Relaxed structures: CdMgS2

In CdMgS2, every Mg atom was replaced by Be or Hg. Each began in the structure of CdMgS2, and the atoms and the lattice relaxed within its symmetry.

CdHgS2 (P-6m2), unstable to distortion according to a learned potential, relaxed in rev-vdW-DF2 (VASP):
{"group": "P-6m2", "cell": {"a": 4.227, "c": 14.654}, "sites": [["Cd", "2i", "2/3", "1/3", 0.3395], ["Hg", "2g", 0, 0, 0.1633], ["S", "2g", 0, 0, 0.3719], ["S", "2h", "1/3", "2/3", 0.1256]]}
